Relaxed structures: YAlSe3

In YAlSe3, every Y atom was replaced by Ga or Bi. Each began in the structure of YAlSe3, and the atoms and the lattice relaxed within its symmetry.

BiAlSe3 (R-3c), held on the lattice of YAlSe3, relaxed in PBEsol (VASP):
{"group": "R-3c", "cell": {"a": 7.027, "c": 15.63}, "sites": [["Al", "6b", 0, 0, 0], ["Bi", "6a", 0, 0, 0.25], ["Se", "18e", 0, 0.4069, 0.25]]}
